Magnetic moments of Li2FeBO4 (Pc)

The starting structure is Materials Project mp-768289.

VASP relaxed the atoms and the lattice in PBE+U, with PBE PAW potentials (Li_sv, B, O, Fe_pv), a 520 eV cutoff, Gaussian smearing of 0.05 eV, U = 5.3 eV on Fe d and 6×5×4 k-points along the computed cell's own vectors. r2SCAN was run once at that geometry, with no U, from the same starting spins. The spins are collinear and spin–orbit coupling is left out, so no moment has an orbital part. An atom's moment is the part within a sphere round it, so the atoms' moments needn't add up to the cell's. In a test, such moments on V to Ni lay typically 0.2 to 0.4 μB from measured ordered moments. In a test, a search of spin orders like the one below ended with antiparallel spins for three in four known antiferromagnets, and with parallel ones for seven in eight ferromagnets.

Computing times, on virtual CPUs of a shared server
Method | k-points | Work | Runs | Total CPU time
PBE+U (VASP) | 6×5×4 | 1 cell of 16 atoms, relaxed | 5 | 48 min
r2SCAN (VASP) | 6×5×4 | 1 cell of 16 atoms, fixed geometry | 1 | 24 min
A total includes any relaxation, mostly from another method's geometry, and further runs for band edges, spin states, other properties or references, whose cells and meshes can differ.

The PBE+U formation energy is against the pure elements, each relaxed by the same method but with no U on Fe. It includes the fitted corrections of Wang et al. (2021) that the Materials Project uses: −0.687 eV for each O and −2.256 eV for each Fe. In a test on known compounds, such values lay typically 0.05 eV per atom from measured enthalpies, and over 0.18 in one case of ten. It doesn't show whether the crystal is stable against other compounds.

Net spin moment of the 16-atom cell: PBE+U gives 0.00 μB, r2SCAN gives 0.00 μB
Formation energy: PBE+U gives −2.329 eV/atom
Volume: PBE+U gives 9.43 Å³ per atom

In PBE+U the state given has antiparallel spins that cancel, and a gap at the computed k-points. Its spins started with sizes of 5 μB on Fe. The crystal was first relaxed from a start with parallel spins, and one other pattern of signs was then tried at that geometry. That lay 4 meV per atom of Fe below the first state, so it was relaxed in its turn and is the one given. The first had parallel spins, with a net moment of 10.00 μB for this cell. So small a difference leaves the true order open. The relaxation kept the symmetry of the atoms and their starting spins. Any distortions of under 0.02 Å were then averaged out.

The crystal is monoclinic (Pc). Its 16-atom cell in extended XYZ format, in Å:
16
Lattice="4.7884 0 -0.0011 0 5.111 0 -4.7636 0 6.1675" pbc="T T T"
Li -2.35 1.791 4.635
Li 0.028 0.959 3.109
Li 0.032 3.32 1.552
Li 2.41 4.152 0.025
B -0.004 3.471 4.636
B 2.378 1.64 1.552
O -4.308 4.185 5.872
O 0.448 2.041 4.68
O -1.494 3.538 4.6
O 0.526 4.13 3.388
O -1.926 0.926 2.788
O 2.829 3.07 1.596
O 0.887 1.573 1.516
O 2.908 0.981 0.305
Fe 0.032 0.904 6.152
Fe 2.414 4.207 3.069

Spin moments in μB, in the same order of atoms:
PBE+U: 0.00 0.00 0.00 0.00 0.00 0.00 0.12 0.13 −0.14 −0.12 −0.12 −0.13 0.14 0.12 4.22 −4.22
r2SCAN: 0.00 0.00 0.00 0.00 0.00 0.00 0.16 0.16 −0.18 −0.16 −0.16 −0.16 0.18 0.16 4.02 −4.02